Relaxed structures: CsHSe

In CsHSe, every Cs atom was replaced by Na, K or Tl. Each began in the structure of CsHSe, and the atoms and the lattice relaxed within its symmetry.

CsHSe (I4mm), relaxed in rev-vdW-DF2 (Quantum ESPRESSO):
{"group": "I4mm", "cell": {"a": 5.169, "c": 8.046}, "sites": [["Cs", "2a", 0, 0, 0.0047], ["H", "2a", 0, 0, 0.3887], ["Se", "2a", 0, 0, 0.5735]]}

CsHSe (I4mm), relaxed in LDA (GPAW):
{"group": "I4mm", "cell": {"a": 5.008, "c": 7.768}, "sites": [["Cs", "2a", 0, 0, 0.0045], ["H", "2a", 0, 0, 0.3858], ["Se", "2a", 0, 0, 0.5766]]}

CsHSe (I4mm), relaxed in vdW-DF2 (SIESTA):
{"group": "I4mm", "cell": {"a": 5.205, "c": 7.956}, "sites": [["Cs", "2a", 0, 0, 0.0124], ["H", "2a", 0, 0, 0.3832], ["Se", "2a", 0, 0, 0.5714]]}

NaHSe (I4mm), unstable to distortion according to a learned potential, relaxed in rev-vdW-DF2 (Quantum ESPRESSO):
{"group": "I4mm", "cell": {"a": 4.237, "c": 7.373}, "sites": [["H", "2a", 0, 0, 0.3691], ["Na", "2a", 0, 0, 0.0272], ["Se", "2a", 0, 0, 0.5706]]}

NaHSe (I4mm), unstable to distortion according to a learned potential, relaxed in LDA (GPAW):
{"group": "I4mm", "cell": {"a": 4.103, "c": 7.025}, "sites": [["H", "2a", 0, 0, 0.3683], ["Na", "2a", 0, 0, 0.0195], ["Se", "2a", 0, 0, 0.5792]]}

NaHSe (I4mm), unstable to distortion according to a learned potential, relaxed in vdW-DF2 (SIESTA):
{"group": "I4mm", "cell": {"a": 4.29, "c": 7.583}, "sites": [["H", "2a", 0, 0, 0.3638], ["Na", "2a", 0, 0, 0.0415], ["Se", "2a", 0, 0, 0.5615]]}

KHSe (I4mm), unstable to distortion according to a learned potential, relaxed in rev-vdW-DF2 (Quantum ESPRESSO):
{"group": "I4mm", "cell": {"a": 4.676, "c": 7.541}, "sites": [["H", "2a", 0, 0, 0.3803], ["K", "2a", 0, 0, 0.0094], ["Se", "2a", 0, 0, 0.5772]]}

KHSe (I4mm), unstable to distortion according to a learned potential, relaxed in LDA (GPAW):
{"group": "I4mm", "cell": {"a": 4.527, "c": 7.325}, "sites": [["H", "2a", 0, 0, 0.3791], ["K", "2a", 0, 0, 0.0067], ["Se", "2a", 0, 0, 0.5811]]}

KHSe (I4mm), unstable to distortion according to a learned potential, relaxed in vdW-DF2 (SIESTA):
{"group": "I4mm", "cell": {"a": 4.747, "c": 7.518}, "sites": [["H", "2a", 0, 0, 0.3767], ["K", "2a", 0, 0, 0.0144], ["Se", "2a", 0, 0, 0.5757]]}

TlHSe (I4mm), unstable to distortion according to a learned potential, relaxed in rev-vdW-DF2 (Quantum ESPRESSO):
{"group": "I4mm", "cell": {"a": 4.605, "c": 7.455}, "sites": [["H", "2a", 0, 0, 0.3791], ["Se", "2a", 0, 0, 0.5804], ["Tl", "2a", 0, 0, 0.0074]]}

TlHSe (I4mm), unstable to distortion according to a learned potential, relaxed in LDA (GPAW):
{"group": "I4mm", "cell": {"a": 4.441, "c": 6.858}, "sites": [["H", "2a", 0, 0, 0.3636], ["Se", "2a", 0, 0, 0.5847], ["Tl", "2a", 0, 0, 0.0186]]}

TlHSe (I4mm), unstable to distortion according to a learned potential, relaxed in vdW-DF2 (SIESTA):
{"group": "I4mm", "cell": {"a": 4.82, "c": 7.653}, "sites": [["H", "2a", 0, 0, 0.3765], ["Se", "2a", 0, 0, 0.5735], ["Tl", "2a", 0, 0, 0.0169]]}

TlHSe (I4mm), held on the lattice of CsHSe, relaxed in r2SCAN+rVV10 (VASP):
{"group": "I4mm", "cell": {"a": 5.159, "c": 8.056}, "sites": [["H", "2a", 0, 0, 0.3875], ["Se", "2a", 0, 0, 0.5705], ["Tl", "2a", 0, 0, 0.0089]]}

TlHSe (I4mm), held on the lattice of CsHSe, relaxed in rev-vdW-DF2 (Quantum ESPRESSO):
{"group": "I4mm", "cell": {"a": 5.169, "c": 8.048}, "sites": [["H", "2a", 0, 0, 0.3836], ["Se", "2a", 0, 0, 0.569], ["Tl", "2a", 0, 0, 0.0143]]}

TlHSe (I4mm), held on the lattice of CsHSe, relaxed in LDA (GPAW):
{"group": "I4mm", "cell": {"a": 5.008, "c": 7.764}, "sites": [["H", "2a", 0, 0, 0.3834], ["Se", "2a", 0, 0, 0.5754], ["Tl", "2a", 0, 0, 0.0081]]}

TlHSe (I4mm), held on the lattice of CsHSe, relaxed in vdW-DF2 (SIESTA):
{"group": "I4mm", "cell": {"a": 5.206, "c": 7.956}, "sites": [["H", "2a", 0, 0, 0.3772], ["Se", "2a", 0, 0, 0.5665], ["Tl", "2a", 0, 0, 0.0232]]}
